Trigonal NbTa2O6 from first principles

This crystal was derived from HfZr2O6 (P-3m1; itself made from ZrO2 by substitution) by replacing Hf by Nb, then replacing Zr by Ti, then replacing Ti by Ta.

The DFT code relaxed the cell in PBE, with the DFT code's soft PAW datasets, plane waves to 420 eV, Gaussian smearing of 0.1 eV. A copy was also relaxed with the machine-learned potential MACE-MPA-0.

Computing times, on virtual CPUs of a shared Intel Xeon (Granite Rapids) server
Method | k-points | One run
PBE | 10×10×4 | 31 s on 1 CPU
r2SCAN | 10×10×4 | 2.6 min on 1 CPU
MACE-MPA-0 | n/a | under 1 s on 1 CPU
One run is the wall time to compute the 9-atom cell from scratch, at fixed geometry with those k-points, plus any analysis of its bands, orbitals and charges, which differs between methods.

The density of states is a broadened average over interpolated bands, and can be 20% or more from the value at the Fermi level itself.

Trigonal, P-3m1 (No. 164), with a = 3.626 Å, c = 8.205 Å
O 2c (0, 0, 0.269), 2d (2/3, 1/3, 0.076), 2d (1/3, 2/3, 0.414)
Ta 2d (2/3, 1/3, 0.324)
Nb 1a (0, 0, 0)

Property | PBE | MACE-MPA-0
Formation energy (eV/atom) | −2.300 | −2.522
Volume per atom (Å³) | 10.38 | 10.58
Bulk modulus (GPa) | n/a | 297
Density of states at E_F (states/eV per atom) | 0.56 | n/a
Highest phonon at Γ (cm⁻¹) | 595 | 507

It has no band gap in PBE, and the states at the Fermi level are mainly Nb d and Ta d.

At 0 K, PBE finds it unstable, with imaginary vibration at the zone centre (down to 214i cm⁻¹).